Computed properties of Nb2Co7 (C2/m)

The starting structure is a calculated one from the Materials Cloud three-dimensional crystals database, as copied in the data set Massive Atomic Diversity.

Method
The geometry is from PBEsol (VASP, 450 eV cutoff) under symmetry constraints. Single-point runs followed with r2SCAN (VASP) and MGGAC (VASP). Values from the machine-learned potential MACE-MPA-0 follow a separate relaxation.

Computing times, on virtual CPUs of a shared Intel Xeon server
Method | k-points | One run
PBEsol (VASP) | 8×8×5 | not given
r2SCAN (VASP) | 8×8×5 | not given
MGGAC (VASP) | 8×8×5 | not given
MACE-MPA-0 | n/a | under 1 s on 1 CPU
PBEsol+DMFT (w2dynamics) | 8×8×6 | 13 min on 16 CPUs
One run is the wall time to compute the 9-atom cell from scratch, at fixed geometry with those k-points, plus any analysis of its bands, orbitals and charges, which differs between methods. DMFT's k-points and times are for primitive cells, which can have fewer atoms, and one run covers its bands and all the iterations of its loop.

MGGAC is a meta-GGA whose exchange comes from a model hole and depends on the kinetic energy density alone. The density of states is a broadened average over interpolated bands, and can be 20% or more from the value at the Fermi level itself. The spins were started parallel, and another order may lie lower.

Properties
Property | Method and value
Formation energy (eV/atom) | PBEsol gives −0.144, MACE-MPA-0 gives −0.120
Spin moment per atom (μB) | PBEsol gives 0.61, r2SCAN gives 0.99, MGGAC gives 1.09
Volume per atom (Å³) | PBEsol gives 11.60, MACE-MPA-0 gives 12.26
Bulk modulus (GPa) | MACE-MPA-0 gives 236
Density of states at E_F (states/eV per atom) | PBEsol gives 1.49, r2SCAN gives 1.17, MGGAC gives 1.00

It has no band gap in PBEsol, and the states at the Fermi level are mainly Co d. Dynamical mean-field theory (PBEsol+DMFT in w2dynamics; U = 7.3 eV and J = 0.88 eV on Co d; U = 3 eV and J = 0.48 eV on Nb d) describes the paramagnet at 600 K. Such results depend on U and J. The paramagnet is a Fermi liquid. It has a mass enhancement of 1.6 and no large unscreened d moment.

Stability
At 0 K, MACE-MPA-0 finds no imaginary vibration in a supercell of 72 atoms.

Structure
The crystal is monoclinic (C2/m). Its primitive cell in fractional coordinates:
a, b, c = 4.573, 4.573, 6.071 Å; α, β, γ = 98.03°, 98.03°, 120.98°
Co 0 0 0
Co 0 0.5 0
Co 0.5 0 0
Co 0.9681 0.2943 0.3483
Co 0.0319 0.7057 0.6517
Co 0.7057 0.0319 0.6517
Co 0.2943 0.9681 0.3483
Nb 0.3968 0.3968 0.7366
Nb 0.6032 0.6032 0.2634